Relaxed structures: YCu3P2

In YCu3P2, every P atom was replaced by As or Sb. Each began in the structure of YCu3P2, and the atoms and the lattice relaxed within its symmetry.

YCu3As2 (P-3m1), unstable to distortion according to a learned potential, relaxed in HSE06:
{"group": "P-3m1", "cell": {"a": 4.12, "c": 6.706}, "sites": [["As", "2d", "1/3", "2/3", 0.7491], ["Cu", "1b", 0, 0, 0.5], ["Cu", "2d", "1/3", "2/3", 0.3516], ["Y", "1a", 0, 0, 0]]}

YCu3Sb2 (P-3m1), unstable to distortion according to a learned potential, relaxed in PBEsol:
{"group": "P-3m1", "cell": {"a": 4.27, "c": 6.999}, "sites": [["Cu", "1b", 0, 0, 0.5], ["Cu", "2d", "1/3", "2/3", 0.3629], ["Sb", "2d", "1/3", "2/3", 0.7465], ["Y", "1a", 0, 0, 0]]}

YCu3Sb2 (P-3m1), unstable to distortion according to a learned potential, relaxed in HSE06:
{"group": "P-3m1", "cell": {"a": 4.339, "c": 7.101}, "sites": [["Cu", "1b", 0, 0, 0.5], ["Cu", "2d", "1/3", "2/3", 0.3631], ["Sb", "2d", "1/3", "2/3", 0.7477], ["Y", "1a", 0, 0, 0]]}

YCu3As2 (P-3m1), held on the lattice of YCu3P2, relaxed in r2SCAN:
{"group": "P-3m1", "cell": {"a": 3.954, "c": 6.596}, "sites": [["As", "2d", "1/3", "2/3", 0.7476], ["Cu", "1b", 0, 0, 0.5], ["Cu", "2d", "1/3", "2/3", 0.3507], ["Y", "1a", 0, 0, 0]]}

YCu3As2 (P-3m1), held on the lattice of YCu3P2, relaxed in PBEsol:
{"group": "P-3m1", "cell": {"a": 3.927, "c": 6.482}, "sites": [["As", "2d", "1/3", "2/3", 0.7479], ["Cu", "1b", 0, 0, 0.5], ["Cu", "2d", "1/3", "2/3", 0.3459], ["Y", "1a", 0, 0, 0]]}

YCu3As2 (P-3m1), held on the lattice of YCu3P2, relaxed in HSE06:
{"group": "P-3m1", "cell": {"a": 3.987, "c": 6.578}, "sites": [["As", "2d", "1/3", "2/3", 0.7493], ["Cu", "1b", 0, 0, 0.5], ["Cu", "2d", "1/3", "2/3", 0.3477], ["Y", "1a", 0, 0, 0]]}
